Relaxed structures: Pt2GeSi

In Pt2GeSi, one Si atom in 8 was replaced by Ga, As or Bi. All runs used one cell of 32 atoms, in which the atoms and the lattice relaxed.

Ga substituting for Si in Pt2GeSi (P21/m), 1 in 8, relaxed in PBEsol:
32
Lattice="-5.636 0 -6.0305 5.6573 0 -6.0512 5.6466 -7.307 -0.0103" pbc="T T T"
Pt 0.005 -1.001 -10.883
Pt 2.823 -4.577 -10.161
Ga 6.692 -6.394 -9.609
Si 1.055 -2.739 -9.565
Si 4.639 -4.585 -8.578
Si -1.008 -0.895 -8.568
Pt 2.839 -6.394 -7.957
Pt 2.849 -2.749 -7.965
Pt 8.555 -6.394 -7.946
Pt 5.638 -2.759 -7.303
Pt -0.008 -2.721 -7.293
Pt 5.596 -6.394 -7.235
Ge 1.8 -4.563 -6.556
Ge 7.442 -4.59 -6.601
Ge 1.795 -0.89 -6.59
Ge -3.847 -0.917 -6.546
Ge 3.842 -6.394 -5.482
Ge 9.542 -6.394 -5.519
Ge -1.799 -2.742 -5.525
Ge 3.848 -2.738 -5.535
Pt 5.686 -4.568 -4.805
Pt -0.005 -4.48 -4.842
Pt 0.039 -0.912 -4.794
Pt 2.838 -4.532 -4.119
Pt -2.809 -0.948 -4.109
Pt 2.812 -0.903 -4.12
Si 6.694 -6.394 -3.54
Si 1.044 -2.741 -3.524
Si 4.622 -4.563 -2.519
Si -1.025 -0.917 -2.508
Pt 2.838 -2.731 -1.925
Pt 5.656 -6.394 -1.25

As substituting for Si in Pt2GeSi (P21/m), 1 in 8, relaxed in PBEsol:
32
Lattice="-5.6714 0 -6.0204 5.693 0 -6.0409 5.6822 -7.3346 -0.0103" pbc="T T T"
Pt 0.001 -1.038 -10.851
Pt 2.838 -4.596 -10.156
As 6.734 -6.418 -9.556
Si 1.068 -2.773 -9.551
Si 4.619 -4.573 -8.542
Si -1.063 -0.928 -8.532
Pt 2.835 -6.418 -7.955
Pt 8.634 -6.418 -7.94
Pt 2.87 -2.766 -7.947
Pt 5.682 -2.774 -7.297
Pt 0 -2.727 -7.286
Pt 5.589 -6.418 -7.241
Ge 7.493 -4.611 -6.593
Ge 1.811 -0.89 -6.582
Ge 1.803 -4.58 -6.548
Ge -3.879 -0.921 -6.538
Ge 3.856 -6.418 -5.477
Ge 9.61 -6.418 -5.511
Ge -1.793 -2.757 -5.51
Ge 3.889 -2.744 -5.521
Pt 5.728 -4.6 -4.806
Pt -0.01 -4.463 -4.82
Pt 0.046 -0.901 -4.796
Pt 2.874 -4.535 -4.113
Pt -2.809 -0.966 -4.102
Pt 2.827 -0.905 -4.125
Si 6.728 -6.418 -3.539
Si 1.057 -2.728 -3.52
Si 4.677 -4.571 -2.519
Si -1.005 -0.93 -2.509
Pt 2.859 -2.735 -1.916
Pt 5.691 -6.418 -1.245

Bi substituting for Si in Pt2GeSi (P21/m), 1 in 8, relaxed in PBEsol:
32
Lattice="-5.7888 0 -6.0532 5.788 0 -6.0522 5.7884 -7.3306 0.0005" pbc="T T T"
Pt -0.087 -1.164 -10.932
Pt 2.863 -4.605 -10.201
Bi 6.855 -6.414 -9.594
Si 1.086 -2.775 -9.578
Si 4.608 -4.555 -8.551
Si -1.18 -0.943 -8.552
Pt 2.814 -6.414 -7.952
Pt 2.895 -2.773 -7.97
Pt 8.974 -6.414 -7.882
Pt 5.772 -2.804 -7.332
Pt -0.016 -2.694 -7.332
Pt 5.519 -6.414 -7.21
Ge 7.598 -4.678 -6.639
Ge 1.81 -0.82 -6.639
Ge 1.802 -4.549 -6.532
Ge -3.986 -0.949 -6.532
Ge -1.887 -2.765 -5.598
Ge 3.901 -2.733 -5.597
Ge 9.824 -6.414 -5.499
Ge 3.886 -6.414 -5.428
Pt -0.086 -4.334 -4.879
Pt 5.869 -4.602 -4.805
Pt 0.08 -0.896 -4.806
Pt 3.017 -4.469 -4.11
Pt -2.772 -1.028 -4.11
Pt 2.864 -0.892 -4.148
Si 6.872 -6.414 -3.553
Si 1.087 -2.723 -3.526
Si 4.821 -4.554 -2.517
Si -0.968 -0.944 -2.518
Pt 2.896 -2.725 -1.917
Pt 5.868 -6.414 -1.241
